K2PdO2 (Cmc21)

K2PdO2 was modelled from Na2PdS2 (Cmc21) by replacing Na by K, then replacing S by O.

How was it computed?
VASP relaxed the cell in r2SCAN, with PBE PAW potentials (O, K_sv, Pd), a 520 eV cutoff, Gaussian smearing of 0.02 eV. That geometry also served for the hybrid HSE06 (VASP).

Computing times, on virtual CPUs of a shared Intel Xeon server
Method | k-points | One run
r2SCAN (VASP) | 8×8×2 | 4.6 min on 2 CPUs
revTPSS (VASP) | 8×8×2 | 6.1 min on 2 CPUs
HSE06 (VASP) | 4×4×1 | 7.5 min on 6 CPUs
One run is the wall time to compute the 10-atom cell from scratch, at fixed geometry with those k-points, plus any analysis of its bands, orbitals and charges, which differs between methods.

Optical values are for the mean permittivity over polarisations, from direct transitions, broadened by 0.1 eV or more, and lack excitons, local fields and phonons. They have a k-mesh of their own (12×12×4), which can leave them a few per cent off. The onset of absorption is not the band gap. In tests on known crystals, it was typically 23% too low in PBEsol and 8% too low in r2SCAN.

Where are the atoms?
The crystal is orthorhombic (Cmc21). Its primitive cell in JSON:
{"lattice_angstrom": [[1.5686, -5.5303, 0.0], [1.5686, 5.5303, 0.0], [0.0, 0.0, 9.5505]], "species": ["K", "K", "K", "K", "O", "O", "O", "O", "Pd", "Pd"], "fractional": [[0.8963, 0.1037, 0.0239], [0.1037, 0.8963, 0.5239], [0.6519, 0.3481, 0.2024], [0.3481, 0.6519, 0.7024], [0.9744, 0.0256, 0.2833], [0.0256, 0.9744, 0.7833], [0.7878, 0.2122, 0.4617], [0.2122, 0.7878, 0.9617], [0.6204, 0.3796, 0.8693], [0.3796, 0.6204, 0.3693]]}

What does the calculation predict?
Method | Band gap (eV) | Formation energy (eV/atom) | Volume per atom (Å³) | Onset of strong absorption (10 per μm), in eV
r2SCAN | 1.77 | −1.213 | 16.57 | 3.77
HSE06 | 3.29 | n/a | n/a | n/a

In r2SCAN the gap is indirect; the valence edge is mainly Pd d and O p; the conduction edge is mainly Pd d and O p.

What has been measured?
A sample of this composition has been made, with a cell that fits Immm (Sabrowsky et al., 1974).

What is known of its stability?
At 0 K, the machine-learned potential MACE-MPA-0 finds no imaginary vibration in a supercell of 40 atoms.